Relaxed structures from a DFT study of C on O's site in HfO2 (P21/c)

They can include metastable forms and reference structures, such as a clean host or a free molecule. Learned potentials proposed many of the starting structures, and made any amorphous part.

A periodic cell (CHf24O47, charge -2), relaxed in r2SCAN:
72
Lattice="5.9776 -5.1817 -5.2301 5.9776 5.1817 -5.2301 3.3847 0 10.4407" pbc="T T T"
O 8.472 0.842 -7.025
Hf 10.217 -0.217 -6.762
Hf 7.316 -2.814 -6.341
Hf 7.32 2.36 -6.287
O 9.049 -1.745 -6.058
O 10.825 1.246 -5.343
O 6.254 -1.251 -5.222
O 11.355 -1.252 -5.123
O 6.216 3.932 -5.104
O 8.07 -3.463 -4.444
O 8.027 1.755 -4.417
Hf 9.777 -2.371 -4.164
Hf 4.715 -2.347 -4.104
Hf 9.737 2.801 -4.14
Hf 6.818 0.128 -3.672
Hf 11.988 0.234 -3.711
O 8.651 -0.837 -3.46
O 5.262 -3.958 -2.754
O 10.438 1.349 -2.732
O 5.284 1.39 -2.722
C 5.814 -1.353 -2.538
O 10.927 -1.338 -2.512
O 5.814 3.842 -2.498
O 7.622 -4.3 -1.829
O 2.488 0.885 -1.842
O 7.667 0.916 -1.819
O 12.725 0.862 -1.797
Hf 4.276 -0.271 -1.573
Hf 9.334 -0.215 -1.549
Hf 14.451 -0.214 -1.535
Hf 6.405 -2.782 -1.127
Hf 6.444 2.359 -1.103
O 3.027 -1.724 -0.796
O 8.194 -1.73 -0.815
O 8.148 3.475 -0.798
O 4.901 1.246 -0.115
O 9.973 1.257 -0.126
O 10.497 -1.248 0.091
O 5.336 -1.273 0.18
O 7.184 -3.45 0.845
O 7.189 1.718 0.807
O 12.282 1.722 0.808
Hf 8.896 -2.372 1.064
Hf 8.898 2.808 1.086
Hf 0.9 0.23 1.527
Hf 5.994 0.212 1.519
Hf 11.133 0.219 1.505
O 2.614 -0.864 1.82
O 7.728 -0.859 1.784
O 12.838 -0.888 1.786
O 7.723 4.315 1.801
O 9.516 -3.849 2.482
O 4.434 1.342 2.49
O 9.556 1.328 2.482
O 10.044 -1.35 2.674
O 10.018 3.838 2.733
O 4.919 -1.321 2.761
O 6.749 0.875 3.408
Hf 3.343 -0.212 3.704
Hf 8.479 -0.221 3.676
Hf 5.581 2.376 4.129
Hf 5.592 -2.798 4.16
O 7.288 -1.698 4.402
O 7.299 3.458 4.399
O 9.146 -3.929 5.092
O 4.006 1.261 5.099
O 9.089 1.25 5.096
O 4.469 -1.256 5.345
O 6.318 1.725 6.011
Hf 8.05 2.803 6.305
Hf 5.149 0.219 6.757
O 6.766 -0.916 7

A periodic cell (CHf24O47), relaxed in r2SCAN:
72
Lattice="5.9776 -5.1817 -5.2301 5.9776 5.1817 -5.2301 3.3847 0 10.4407" pbc="T T T"
O 8.474 0.862 -7.045
Hf 10.209 -0.212 -6.781
Hf 7.344 -2.79 -6.369
Hf 7.312 2.359 -6.293
O 9.056 -1.748 -6.072
O 10.811 1.288 -5.395
O 6.275 -1.293 -5.219
O 11.328 -1.218 -5.119
O 6.19 3.896 -5.115
O 8.077 -3.494 -4.483
O 8.033 1.725 -4.428
Hf 9.748 -2.342 -4.142
Hf 9.746 2.791 -4.14
Hf 6.768 0.198 -3.706
Hf 11.986 0.236 -3.727
O 8.534 -0.872 -3.442
O 4.214 -0.79 -3.378
O 5.299 -3.984 -2.81
O 10.415 1.334 -2.753
O 5.29 1.44 -2.672
C 5.461 -1.308 -2.606
O 10.88 -1.32 -2.521
O 5.814 3.863 -2.501
O 2.471 0.835 -1.905
O 7.609 -4.265 -1.848
O 7.612 0.908 -1.839
O 12.729 0.878 -1.815
Hf 14.423 -0.259 -1.561
Hf 9.294 -0.2 -1.564
Hf 4.208 -0.146 -1.347
Hf 6.346 -2.757 -1.165
Hf 6.451 2.397 -1.095
O 2.987 -1.674 -0.779
O 8.082 -1.675 -0.836
O 8.171 3.483 -0.801
O 4.898 1.315 -0.05
O 9.972 1.272 -0.136
O 10.43 -1.245 0.073
O 5.339 -1.23 0.188
O 7.136 -3.438 0.77
O 7.206 1.722 0.804
O 12.261 1.755 0.819
Hf 8.832 -2.334 1.032
Hf 8.91 2.799 1.076
Hf 0.929 0.179 1.507
Hf 11.1 0.209 1.511
Hf 6.005 0.245 1.557
O 2.62 -0.882 1.828
O 7.706 -0.855 1.813
O 12.81 -0.891 1.776
O 7.724 4.315 1.787
O 9.509 -3.83 2.429
O 9.543 1.336 2.492
O 4.422 1.358 2.513
O 10.031 -1.336 2.665
O 10.059 3.859 2.705
O 4.907 -1.325 2.757
O 6.743 0.881 3.429
Hf 3.329 -0.191 3.694
Hf 8.468 -0.23 3.698
Hf 5.561 -2.793 4.122
Hf 5.557 2.387 4.125
O 7.273 -1.72 4.401
O 7.267 3.458 4.402
O 9.183 -3.976 5.016
O 9.092 1.242 5.11
O 3.967 1.282 5.105
O 4.521 -1.225 5.359
O 6.307 1.678 6.009
Hf 8.127 -2.576 6.171
Hf 8.029 2.801 6.321
Hf 5.018 0.299 6.722

A periodic cell (CHf24O47, atomic moments summing to 1.3 μB), relaxed in r2SCAN:
72
Lattice="5.9776 -5.1817 -5.2301 5.9776 5.1817 -5.2301 3.3847 0 10.4407" pbc="T T T"
O 8.475 0.868 -7.026
Hf 10.192 -0.217 -6.756
Hf 7.306 -2.798 -6.314
Hf 7.328 2.399 -6.319
O 9.032 -1.732 -6.047
O 10.832 1.236 -5.319
O 11.341 -1.254 -5.113
O 6.224 -1.247 -5.142
O 6.225 3.945 -5.114
O 8.042 -3.444 -4.416
O 8.059 1.801 -4.429
Hf 9.761 -2.365 -4.143
Hf 9.778 2.831 -4.138
Hf 6.867 0.273 -3.762
Hf 11.973 0.201 -3.677
O 8.599 -0.831 -3.455
O 5.298 -3.863 -2.735
O 10.415 1.348 -2.724
O 5.298 1.386 -2.736
C 5.95 -1.31 -2.479
O 10.892 -1.329 -2.499
O 5.799 3.866 -2.499
O 7.617 -4.345 -1.793
O 2.504 0.866 -1.795
O 7.619 0.899 -1.828
O 12.72 0.851 -1.786
Hf 4.223 -0.188 -1.507
Hf 9.3 -0.216 -1.537
Hf 14.451 -0.215 -1.541
Hf 6.444 2.391 -1.094
Hf 6.44 -2.894 -1.029
O 3.06 -1.7 -0.811
O 8.163 -1.745 -0.806
O 8.177 3.459 -0.814
O 4.875 1.274 -0.111
O 9.975 1.251 -0.123
O 10.473 -1.255 0.109
O 5.365 -1.237 0.141
O 7.184 1.734 0.803
O 12.281 1.73 0.8
O 7.181 -3.459 0.877
Hf 8.905 -2.37 1.09
Hf 8.905 2.809 1.079
Hf 0.906 0.219 1.531
Hf 6.013 0.229 1.525
Hf 11.111 0.215 1.514
O 12.839 -0.857 1.789
O 2.637 -0.84 1.803
O 7.741 -0.846 1.791
O 7.731 4.313 1.805
O 9.569 -3.846 2.491
O 4.438 1.348 2.501
O 9.553 1.342 2.483
O 4.936 -1.327 2.738
O 10.043 -1.332 2.714
O 10.053 3.856 2.715
O 6.746 0.87 3.424
Hf 3.373 -0.214 3.705
Hf 8.468 -0.204 3.683
Hf 5.565 -2.812 4.129
Hf 5.573 2.382 4.141
O 7.297 -1.732 4.39
O 7.298 3.459 4.403
O 9.12 -3.919 5.095
O 4.012 1.252 5.119
O 9.122 1.28 5.08
O 4.512 -1.256 5.345
O 6.322 1.73 6.032
Hf 8.028 -2.403 6.262
Hf 8.036 2.829 6.299
Hf 5.162 0.216 6.75
O 6.916 -0.864 7.027

A periodic cell (CHf24O47, charge +2), relaxed in r2SCAN:
72
Lattice="5.9776 -5.1817 -5.2301 5.9776 5.1817 -5.2301 3.3847 0 10.4407" pbc="T T T"
O 8.495 0.927 -7.079
Hf 10.174 -0.2 -6.742
Hf 7.29 -2.785 -6.301
Hf 7.3 2.398 -6.348
O 8.958 -1.622 -5.922
O 10.846 1.225 -5.323
O 11.347 -1.286 -5.115
O 6.157 -1.233 -5.068
O 6.194 3.948 -5.118
O 8.106 -3.555 -4.489
O 8.109 1.672 -4.509
Hf 9.824 -2.477 -4.19
Hf 9.775 2.812 -4.192
Hf 6.763 0.384 -3.793
Hf 11.968 0.194 -3.703
O 8.184 -1.196 -3.318
O 5.295 -3.745 -2.717
C 7.079 -1.585 -2.695
O 5.281 1.349 -2.722
O 10.376 1.312 -2.739
O 10.709 -1.319 -2.548
O 5.761 3.878 -2.5
O 7.659 0.948 -1.916
O 7.631 -4.401 -1.792
O 2.513 0.928 -1.836
O 12.719 0.871 -1.843
Hf 14.437 -0.222 -1.557
Hf 4.135 -0.141 -1.49
Hf 9.325 -0.128 -1.445
Hf 6.478 2.408 -1.105
Hf 6.513 -2.912 -1.036
O 2.995 -1.653 -0.796
O 8.188 3.459 -0.798
O 8.112 -1.619 -0.74
O 4.876 1.289 -0.118
O 9.972 1.258 -0.113
O 5.362 -1.251 -0.012
O 10.459 -1.26 0.116
O 12.27 1.679 0.734
O 7.241 -3.531 0.811
O 7.211 1.678 0.751
Hf 8.918 -2.381 1.108
Hf 8.897 2.814 1.081
Hf 0.91 0.213 1.539
Hf 6.043 0.19 1.495
Hf 11.094 0.209 1.536
O 2.597 -0.916 1.809
O 7.723 -0.897 1.821
O 12.789 -0.892 1.844
O 7.678 4.247 1.836
O 9.588 -3.86 2.471
O 4.457 1.301 2.476
O 9.537 1.338 2.483
O 4.944 -1.36 2.657
O 10.025 -1.325 2.748
O 10.055 3.868 2.692
O 6.748 0.894 3.378
Hf 3.387 -0.244 3.677
Hf 8.436 -0.201 3.689
Hf 5.551 -2.816 4.081
Hf 5.553 2.374 4.119
O 7.254 -1.725 4.372
O 7.234 3.511 4.428
O 9.122 -3.909 5.077
O 4.014 1.249 5.095
O 9.082 1.321 5.064
O 4.532 -1.265 5.323
O 6.331 1.691 5.985
Hf 7.965 -2.468 6.194
Hf 7.992 2.86 6.285
Hf 5.159 0.215 6.716
O 7.056 -0.881 7.085

A periodic cell (CHf24O47, charge +4), relaxed in r2SCAN:
72
Lattice="5.9776 -5.1817 -5.2301 5.9776 5.1817 -5.2301 3.3847 0 10.4407" pbc="T T T"
O 8.456 0.895 -7.048
Hf 10.144 -0.191 -6.739
Hf 7.28 2.402 -6.355
O 8.977 -1.712 -5.952
O 10.844 1.267 -5.337
O 11.361 -1.232 -5.131
O 6.176 3.87 -5.12
O 6.426 -1.477 -4.488
O 8.09 1.774 -4.445
Hf 9.921 -2.363 -4.155
O 7.883 -3.183 -4.085
Hf 11.998 0.244 -3.707
Hf 6.889 0.467 -3.713
C 7.292 -2.083 -3.414
O 8.363 -1.082 -3.359
O 5.253 -3.795 -2.697
O 5.298 1.322 -2.702
O 10.384 1.337 -2.742
O 10.823 -1.289 -2.528
O 5.755 3.864 -2.516
O 7.567 -4.458 -1.762
O 7.614 0.875 -1.839
O 12.75 0.91 -1.842
O 2.422 0.904 -1.711
Hf 14.43 -0.231 -1.561
Hf 9.331 -0.194 -1.454
Hf 4.069 -0.116 -1.467
Hf 6.531 -2.886 -1.106
Hf 6.468 2.42 -1.086
O 8.212 3.425 -0.877
O 3.003 -1.696 -0.821
O 8.188 -1.73 -0.806
O 5.391 -1.212 -0.109
O 4.817 1.318 -0.096
O 9.964 1.255 -0.136
O 10.46 -1.268 0.151
O 12.214 1.663 0.728
O 7.193 -3.459 0.787
O 7.161 1.747 0.768
Hf 3.848 -2.349 1.008
Hf 8.894 2.823 1.042
Hf 8.876 -2.381 1.092
Hf 5.984 0.226 1.444
Hf 11.063 0.197 1.544
Hf 0.833 0.095 1.574
O 2.654 -0.768 1.691
O 7.707 -0.826 1.732
O 12.783 -0.894 1.833
O 7.72 4.308 1.793
O 9.581 -3.84 2.465
O 4.413 1.357 2.479
O 9.511 1.365 2.466
O 4.96 -1.335 2.619
O 10.06 3.866 2.685
O 9.973 -1.295 2.84
O 6.67 0.916 3.337
Hf 8.326 -0.098 3.578
Hf 3.379 -0.209 3.653
Hf 5.54 -2.81 4.061
Hf 10.629 -2.76 4.1
Hf 5.515 2.397 4.139
O 7.422 -1.723 4.422
O 7.244 3.472 4.417
O 9.182 -3.954 5.112
O 3.99 1.237 5.106
O 9.142 1.157 5.083
O 4.551 -1.257 5.295
O 6.316 1.658 6.003
Hf 7.875 -2.536 6.26
Hf 7.946 2.824 6.289
Hf 5.114 0.196 6.712
O 7.066 -0.886 7.118

A periodic cell (CHf24O47, charge -1, atomic moments summing to 0.7 μB), relaxed in r2SCAN:
72
Lattice="5.9776 -5.1817 -5.2301 5.9776 5.1817 -5.2301 3.3847 0 10.4407" pbc="T T T"
O 8.467 0.868 -7.038
Hf 10.192 -0.215 -6.766
Hf 7.297 -2.806 -6.335
Hf 7.311 2.385 -6.314
O 9.021 -1.728 -6.059
O 10.821 1.245 -5.345
O 6.214 -1.244 -5.166
O 11.338 -1.253 -5.13
O 6.21 3.941 -5.12
O 8.054 -3.458 -4.447
O 8.039 1.778 -4.43
Hf 9.759 -2.362 -4.165
Hf 9.754 2.821 -4.157
Hf 6.844 0.205 -3.729
Hf 11.971 0.223 -3.706
O 8.643 -0.811 -3.48
O 5.268 -3.909 -2.75
O 5.285 1.406 -2.743
O 10.416 1.356 -2.738
C 5.861 -1.324 -2.494
O 10.905 -1.329 -2.511
O 5.797 3.868 -2.508
O 7.614 -4.325 -1.829
O 2.475 0.894 -1.85
O 7.613 0.882 -1.826
O 12.714 0.866 -1.81
Hf 4.23 -0.226 -1.552
Hf 9.313 -0.217 -1.552
Hf 14.441 -0.208 -1.549
Hf 6.42 -2.849 -1.103
Hf 6.429 2.378 -1.113
O 3.025 -1.698 -0.81
O 8.172 -1.734 -0.821
O 8.153 3.464 -0.824
O 4.878 1.265 -0.129
O 9.973 1.255 -0.136
O 10.475 -1.25 0.095
O 5.355 -1.245 0.137
O 7.18 -3.464 0.836
O 7.183 1.722 0.786
O 12.287 1.724 0.794
Hf 8.884 -2.366 1.066
Hf 8.891 2.813 1.072
Hf 0.894 0.228 1.516
Hf 5.997 0.229 1.507
Hf 11.113 0.221 1.502
O 2.616 -0.855 1.799
O 7.718 -0.859 1.788
O 12.824 -0.874 1.785
O 7.71 4.309 1.793
O 9.517 -3.84 2.476
O 4.43 1.348 2.482
O 9.545 1.338 2.469
O 4.923 -1.321 2.734
O 10.033 -1.333 2.696
O 10.02 3.85 2.714
O 6.744 0.88 3.401
Hf 3.352 -0.216 3.69
Hf 8.461 -0.213 3.676
Hf 5.572 -2.801 4.133
Hf 5.569 2.383 4.123
O 7.287 -1.716 4.401
O 7.286 3.47 4.394
O 9.117 -3.916 5.091
O 4.001 1.258 5.093
O 9.105 1.268 5.078
O 4.477 -1.256 5.331
O 6.314 1.729 6.004
Hf 8.045 -2.362 6.321
Hf 8.034 2.823 6.293
Hf 5.14 0.232 6.736
O 6.809 -0.882 6.99

A periodic cell (CHf24O47, charge +1, atomic moments summing to 0.7 μB), relaxed in r2SCAN:
72
Lattice="5.9776 -5.1817 -5.2301 5.9776 5.1817 -5.2301 3.3847 0 10.4407" pbc="T T T"
O 8.478 0.876 -7.048
Hf 10.204 -0.203 -6.781
Hf 7.349 -2.772 -6.368
Hf 7.307 2.379 -6.313
O 9.056 -1.735 -6.062
O 10.819 1.287 -5.379
O 6.266 -1.272 -5.201
O 11.332 -1.219 -5.123
O 6.196 3.895 -5.115
O 8.073 -3.489 -4.476
O 8.044 1.727 -4.435
Hf 9.754 -2.346 -4.135
Hf 9.772 2.806 -4.131
Hf 11.983 0.223 -3.722
Hf 6.856 0.253 -3.733
O 8.532 -0.878 -3.43
O 4.074 -0.959 -3.248
O 5.311 -3.926 -2.788
O 10.411 1.332 -2.748
O 5.29 1.38 -2.685
C 5.326 -1.304 -2.647
O 10.883 -1.318 -2.519
O 5.802 3.854 -2.509
O 2.458 0.858 -1.902
O 7.608 -4.283 -1.831
O 7.604 0.895 -1.846
O 12.735 0.88 -1.826
Hf 14.418 -0.266 -1.567
Hf 9.306 -0.201 -1.552
Hf 4.157 -0.095 -1.294
Hf 6.391 -2.801 -1.118
Hf 6.452 2.404 -1.094
O 2.994 -1.663 -0.759
O 8.077 -1.674 -0.838
O 8.175 3.472 -0.815
O 9.973 1.268 -0.138
O 4.895 1.339 -0.039
O 10.431 -1.249 0.076
O 5.34 -1.218 0.179
O 7.143 -3.443 0.76
O 7.207 1.723 0.792
O 12.273 1.738 0.786
Hf 8.845 -2.33 1.042
Hf 8.911 2.797 1.066
Hf 0.931 0.174 1.511
Hf 11.108 0.213 1.507
Hf 6.019 0.251 1.56
O 2.622 -0.877 1.824
O 7.713 -0.85 1.805
O 12.817 -0.886 1.778
O 7.727 4.312 1.783
O 9.503 -3.821 2.428
O 9.547 1.345 2.488
O 4.425 1.356 2.518
O 4.912 -1.327 2.746
O 10.038 -1.327 2.67
O 10.065 3.866 2.7
O 6.753 0.89 3.422
Hf 3.345 -0.198 3.696
Hf 8.478 -0.209 3.682
Hf 5.556 -2.8 4.112
Hf 5.557 2.385 4.126
O 7.274 -1.708 4.382
O 7.267 3.456 4.41
O 9.195 -3.988 5.007
O 3.964 1.283 5.106
O 9.109 1.251 5.105
O 4.52 -1.226 5.348
O 6.318 1.653 6.007
Hf 8.133 -2.597 6.086
Hf 8.026 2.796 6.315
Hf 5.001 0.299 6.717

A periodic cell (CHf24O47, charge +3, atomic moments summing to 0.7 μB), relaxed in r2SCAN:
72
Lattice="5.9776 -5.1817 -5.2301 5.9776 5.1817 -5.2301 3.3847 0 10.4407" pbc="T T T"
O 8.485 0.913 -7.098
Hf 10.144 -0.244 -6.758
Hf 7.295 2.39 -6.359
Hf 7.286 -2.78 -6.26
O 8.957 -1.638 -5.916
O 10.805 1.188 -5.316
O 11.351 -1.294 -5.121
O 6.189 3.923 -5.12
O 6.175 -1.24 -5.029
O 8.098 -3.54 -4.455
O 8.099 1.661 -4.515
Hf 9.829 -2.463 -4.173
Hf 9.757 2.828 -4.18
Hf 6.814 0.364 -3.792
Hf 11.996 0.17 -3.702
O 8.316 -1.111 -3.273
O 10.408 1.328 -2.751
O 5.28 -3.756 -2.71
O 5.312 1.293 -2.721
O 10.806 -1.306 -2.54
O 5.744 3.858 -2.51
C 7.363 -1.521 -2.356
O 12.736 0.882 -1.855
O 7.711 0.996 -1.935
O 7.606 -4.374 -1.798
O 2.5 0.931 -1.826
Hf 14.436 -0.236 -1.54
Hf 4.105 -0.125 -1.465
Hf 9.423 -0.04 -1.509
O 7.964 -1.55 -1.092
Hf 6.485 2.406 -1.103
Hf 6.374 -2.994 -1.02
O 2.988 -1.662 -0.782
O 8.185 3.481 -0.791
O 4.879 1.28 -0.106
O 10.006 1.3 -0.127
O 5.357 -1.281 -0.025
O 10.327 -1.259 0.086
O 7.221 1.683 0.745
O 12.282 1.673 0.725
O 7.224 -3.491 0.771
Hf 8.908 2.817 1.069
Hf 8.948 -2.444 1.165
Hf 0.899 0.198 1.532
Hf 6.053 0.188 1.487
Hf 11.089 0.208 1.52
O 7.742 -0.908 1.748
O 2.584 -0.916 1.819
O 12.763 -0.926 1.83
O 7.709 4.267 1.83
O 9.584 -3.866 2.489
O 4.454 1.315 2.49
O 9.537 1.328 2.468
O 4.939 -1.342 2.651
O 10.061 3.862 2.692
O 10.023 -1.343 2.754
O 6.755 0.881 3.362
Hf 3.378 -0.227 3.68
Hf 8.454 -0.193 3.674
Hf 5.584 -2.781 4.073
Hf 5.557 2.36 4.113
O 7.287 -1.722 4.364
O 7.225 3.503 4.437
O 9.124 -3.925 5.094
O 3.984 1.268 5.107
O 9.098 1.296 5.069
O 4.551 -1.245 5.316
O 6.324 1.674 5.976
Hf 7.97 -2.478 6.189
Hf 7.998 2.83 6.286
Hf 5.173 0.198 6.724
O 7.076 -0.896 7.114

A periodic cell (CHf24O47, charge +6), relaxed in r2SCAN:
72
Lattice="5.9776 -5.1817 -5.2301 5.9776 5.1817 -5.2301 3.3847 0 10.4407" pbc="T T T"
O 8.48 0.791 -7.049
Hf 10.162 -0.256 -6.751
Hf 7.34 2.322 -6.394
Hf 7.23 -2.676 -6.303
O 9.008 -1.722 -6.019
O 10.899 1.184 -5.317
O 6.294 3.997 -5.175
O 11.345 -1.296 -5.112
O 6.247 -1.305 -5.048
O 8.229 -3.753 -4.741
O 8.083 1.705 -4.451
Hf 9.824 -2.343 -4.136
Hf 9.862 2.601 -4.126
Hf 6.967 0.272 -3.804
Hf 6.83 -4.916 -3.655
Hf 12.044 0.127 -3.685
O 8.482 -1.002 -3.393
C 3.849 0.702 -3.142
O 5.085 1.218 -2.854
O 5.449 -3.539 -2.703
O 10.423 1.221 -2.725
O 10.872 -1.356 -2.516
O 5.845 3.847 -2.545
O 2.878 0.839 -2.069
O 7.695 -4.31 -1.88
O 7.484 0.827 -1.901
O 12.759 0.834 -1.814
Hf 14.445 -0.234 -1.558
Hf 9.276 -0.233 -1.522
Hf 6.495 2.389 -1.031
Hf 6.514 -2.897 -0.943
O 3.098 -1.888 -0.904
O 8.19 3.442 -0.883
O 8.112 -1.701 -0.744
Hf 3.516 -0.075 -0.326
O 9.967 1.195 -0.152
O 4.936 1.303 -0.045
O 5.303 -1.264 0.137
O 10.496 -1.337 0.105
O 7.274 -3.568 0.801
O 7.238 1.679 0.77
O 12.215 1.772 0.817
Hf 8.93 2.723 1.048
Hf 8.932 -2.366 1.11
O 2.753 -0.792 1.537
Hf 6.094 0.184 1.547
Hf 11.112 0.17 1.493
O 7.757 -0.893 1.821
O 12.908 -0.836 1.758
O 7.778 4.244 1.822
O 9.667 -3.875 2.542
O 4.448 1.32 2.483
O 9.564 1.31 2.466
O 4.909 -1.412 2.707
O 10.046 -1.322 2.719
O 10.116 3.843 2.674
O 6.743 0.87 3.439
Hf 3.42 -0.237 3.649
Hf 8.447 -0.18 3.697
Hf 5.542 2.409 4.043
Hf 5.557 -2.859 4.083
O 7.293 -1.754 4.36
O 7.277 3.432 4.443
O 9.107 -3.892 5.142
O 4.117 1.225 5.123
O 9.172 1.276 5.077
O 4.498 -1.306 5.288
Hf 7.946 -2.469 6.166
Hf 8.169 2.955 6.206
O 6.604 1.452 6.259
Hf 4.949 0.091 6.664
O 7.206 -0.622 6.959

A periodic cell (CHf24O47, charge +5, atomic moments summing to 0.7 μB), relaxed in r2SCAN:
72
Lattice="5.9776 -5.1817 -5.2301 5.9776 5.1817 -5.2301 3.3847 0 10.4407" pbc="T T T"
O 8.455 0.904 -7.042
Hf 10.119 -0.2 -6.723
Hf 7.272 2.413 -6.357
O 8.968 -1.708 -5.936
O 10.829 1.241 -5.299
O 11.381 -1.243 -5.131
O 6.165 3.875 -5.114
O 6.428 -1.478 -4.454
O 8.07 1.796 -4.433
Hf 9.995 -2.388 -4.174
O 7.928 -3.182 -4.135
Hf 11.979 0.218 -3.665
Hf 6.854 0.521 -3.709
C 7.417 -2.037 -3.639
O 8.365 -1.084 -3.398
O 5.318 -3.685 -2.676
O 10.359 1.327 -2.719
O 5.297 1.363 -2.704
O 10.81 -1.294 -2.524
O 5.747 3.903 -2.507
O 7.584 -4.43 -1.773
O 7.594 0.843 -1.837
O 12.739 0.902 -1.823
O 2.437 0.896 -1.741
Hf 14.425 -0.239 -1.557
Hf 4.071 -0.139 -1.465
Hf 9.329 -0.187 -1.431
Hf 6.484 2.428 -1.09
Hf 6.516 -2.939 -0.983
O 8.221 3.424 -0.882
O 3.001 -1.696 -0.815
O 8.151 -1.748 -0.827
O 5.392 -1.235 -0.107
O 9.948 1.25 -0.124
O 4.833 1.299 -0.106
O 10.44 -1.269 0.148
O 12.187 1.67 0.739
O 7.193 -3.485 0.828
O 7.155 1.752 0.765
Hf 3.83 -2.344 1.024
Hf 8.89 2.825 1.048
Hf 8.89 -2.387 1.09
Hf 5.998 0.21 1.44
Hf 0.826 0.095 1.59
Hf 11.044 0.198 1.553
O 2.645 -0.757 1.691
O 7.718 -0.833 1.724
O 12.776 -0.878 1.846
O 7.71 4.299 1.811
O 9.583 -3.845 2.456
O 4.422 1.349 2.472
O 9.505 1.367 2.473
O 4.956 -1.341 2.614
O 10.061 3.872 2.683
O 9.974 -1.302 2.835
O 6.668 0.903 3.338
Hf 8.324 -0.1 3.577
Hf 3.383 -0.204 3.651
Hf 10.628 -2.802 4.043
Hf 5.524 -2.808 4.061
Hf 5.519 2.387 4.139
O 7.419 -1.725 4.418
O 7.234 3.474 4.422
O 9.192 -3.936 5.111
O 3.988 1.238 5.103
O 9.131 1.153 5.084
O 4.555 -1.26 5.293
O 6.311 1.665 6.002
Hf 7.845 -2.548 6.244
Hf 7.933 2.842 6.291
Hf 5.121 0.19 6.698
O 7.106 -0.885 7.118

A periodic cell (CHf24O47, charge -2), relaxed in r2SCAN:
72
Lattice="5.9776 -5.1817 -5.2301 5.9776 5.1817 -5.2301 3.3847 0 10.4407" pbc="T T T"
O 8.467 0.847 -7.026
Hf 10.256 -0.184 -6.781
Hf 7.32 -2.804 -6.325
Hf 7.315 2.391 -6.312
O 9.046 -1.704 -6.063
O 10.801 1.274 -5.325
O 6.239 -1.244 -5.139
O 11.356 -1.248 -5.136
O 6.211 3.913 -5.145
O 8.069 -3.434 -4.47
O 8.036 1.75 -4.41
Hf 9.777 -2.364 -4.171
Hf 9.8 2.815 -4.15
Hf 6.878 0.211 -3.714
Hf 12.021 0.244 -3.746
O 8.604 -0.859 -3.442
O 5.146 -3.821 -2.781
O 5.309 1.319 -2.755
O 10.409 1.324 -2.734
O 5.794 -1.326 -2.539
O 10.914 -1.333 -2.526
O 5.761 3.788 -2.539
O 7.598 0.836 -1.81
O 12.71 0.828 -1.796
O 2.51 0.871 -1.824
C 7.503 -4.419 -1.668
Hf 4.235 -0.213 -1.547
Hf 9.344 -0.221 -1.54
Hf 14.469 -0.203 -1.533
Hf 6.436 -2.828 -1.096
Hf 6.461 2.38 -1.106
O 8.244 3.322 -0.858
O 3.065 -1.74 -0.85
O 8.17 -1.684 -0.789
O 9.985 1.241 -0.124
O 4.875 1.288 -0.148
O 5.313 -1.179 0.107
O 10.502 -1.247 0.092
O 7.162 1.761 0.822
O 12.273 1.75 0.785
O 7.086 -3.291 0.958
Hf 8.887 -2.359 1.064
Hf 8.914 2.808 1.057
Hf 6.005 0.219 1.517
Hf 11.137 0.223 1.512
Hf 0.967 0.259 1.644
O 2.672 -0.856 1.747
O 7.769 4.363 1.746
O 12.843 -0.861 1.762
O 7.778 -0.784 1.77
O 9.556 -3.843 2.474
O 4.468 1.343 2.475
O 9.56 1.353 2.484
O 5.001 -1.371 2.679
O 10.045 -1.337 2.698
O 10.053 3.858 2.709
O 6.752 0.859 3.43
Hf 3.306 -0.185 3.69
Hf 8.478 -0.21 3.675
Hf 5.571 -2.805 4.107
Hf 5.578 2.377 4.127
O 7.309 -1.734 4.361
O 7.304 3.45 4.371
O 9.108 -3.887 5.059
O 9.123 1.249 5.088
O 4.043 1.278 5.122
O 4.518 -1.262 5.344
O 6.337 1.733 6.019
Hf 8.041 -2.375 6.275
Hf 8.059 2.82 6.278
Hf 5.148 0.224 6.72
O 6.87 -0.852 6.99

A periodic cell (CHf24O47), relaxed in r2SCAN:
72
Lattice="5.9776 -5.1817 -5.2301 5.9776 5.1817 -5.2301 3.3847 0 10.4407" pbc="T T T"
O 8.456 0.833 -7.038
Hf 10.148 -0.238 -6.701
Hf 7.298 2.36 -6.329
O 8.977 -1.779 -5.932
O 10.864 1.254 -5.37
O 6.242 -1.29 -5.105
O 11.316 -1.258 -5.081
O 6.181 3.853 -5.141
O 8.065 1.684 -4.484
Hf 9.762 2.806 -4.172
O 8.084 -3.528 -3.983
Hf 9.797 -2.364 -4.033
Hf 6.882 0.233 -3.709
Hf 12.007 0.241 -3.749
O 8.598 -0.834 -3.402
O 10.459 1.356 -2.767
O 5.208 -3.883 -2.732
O 5.301 1.346 -2.729
O 5.769 -1.305 -2.517
O 10.896 -1.321 -2.469
O 5.769 3.868 -2.465
C 7.969 -3.732 -2.43
O 7.658 0.979 -1.881
O 12.793 0.966 -1.905
O 2.473 0.881 -1.746
Hf 14.433 -0.226 -1.56
Hf 4.203 -0.198 -1.508
Hf 9.321 -0.184 -1.528
Hf 6.468 -2.777 -1.19
Hf 6.449 2.386 -1.081
O 3.032 -1.73 -0.834
O 8.099 3.612 -0.775
O 8.055 -1.5 -0.689
O 10.005 1.283 -0.159
O 4.885 1.281 -0.13
O 10.464 -1.259 0.112
O 5.321 -1.232 0.106
O 7.304 -3.625 0.56
O 7.26 1.667 0.731
O 12.333 1.67 0.755
Hf 8.904 -2.378 1.019
Hf 8.919 2.838 1.052
Hf 0.748 0.118 1.527
Hf 6.076 0.195 1.482
Hf 11.137 0.214 1.496
O 2.529 -0.968 1.786
O 7.685 4.253 1.845
O 7.695 -0.994 1.886
O 12.812 -0.932 1.85
O 4.633 1.33 2.445
O 9.547 -3.848 2.456
O 9.571 1.327 2.453
O 10.054 -1.354 2.711
O 4.907 -1.303 2.708
O 10.023 3.856 2.715
O 6.847 0.906 3.387
Hf 3.316 -0.151 3.564
Hf 8.478 -0.233 3.697
Hf 5.575 -2.774 4.112
Hf 10.646 -2.765 4.075
Hf 5.604 2.351 4.114
O 7.288 -1.69 4.465
O 7.247 3.517 4.452
O 9.204 -3.942 5.098
O 9.118 1.23 5.099
O 4.04 1.26 5.064
O 4.526 -1.275 5.36
O 6.332 1.677 6.011
Hf 8.019 -2.361 6.323
Hf 8.003 2.776 6.302
Hf 5.127 0.2 6.734
O 6.84 -0.877 7.048
